Orthorhombic TiNbMn3Fe from first principles

This crystal was derived from TiNbFe4 (P63mc; itself made from NbFe2 by substitution) by replacing 75% of the Fe by Mn in an ordered pattern.

VASP relaxed the cell in LDA, with PBE PAW potentials (Ti_sv, Mn_pv, Fe, Nb_sv), a 500 eV cutoff, Gaussian smearing of 0.1 eV. A copy was also relaxed with the machine-learned potential PET-OMat-S.

Computing times, on virtual CPUs of a shared server
Method | k-points | One run
LDA (VASP) | 8×8×4 | 2.2 min on 8 CPUs
PET-OMat-S | n/a | under 1 s on 1 CPU
One run is the wall time to compute the 12-atom cell from scratch, at fixed geometry with those k-points, plus any analysis of its bands, orbitals and charges, which differs between methods.

The density of states is a broadened average over interpolated bands, and can be 20% or more from the value at the Fermi level itself. The properties listed below are for a state with no moment on Fe or Mn. The formation energy's elemental references include antiferromagnetic fcc Mn.

The crystal is orthorhombic (Cmc21). Its primitive cell in fractional coordinates:
a, b, c = 4.715, 4.715, 7.644 Å; α, β, γ = 90°, 90°, 121.89°
Ti 0.3351 0.6649 0.0614
Ti 0.6649 0.3351 0.5614
Mn 0.9999 0.0001 0.0021
Mn 0.0001 0.9999 0.5021
Mn 0.8268 0.6582 0.2501
Mn 0.3418 0.1732 0.2501
Mn 0.1732 0.3418 0.7501
Mn 0.6582 0.8268 0.7501
Fe 0.8267 0.1733 0.2495
Fe 0.1733 0.8267 0.7495
Nb 0.6667 0.3333 0.9368
Nb 0.3333 0.6667 0.4368

Method | Formation energy (eV/atom) | Volume per atom (Å³) | Bulk modulus (GPa) | Density of states within 0.4 eV of E_F (states/eV per atom)
LDA | −0.296 | 12.03 | n/a | 1.38
PET-OMat-S | −0.237 | 12.82 | 175 | n/a

It has no band gap in LDA, and the states at the Fermi level are mainly Mn d and Fe d.

At 0 K, PET-OMat-S finds no imaginary vibration in a supercell of 48 atoms.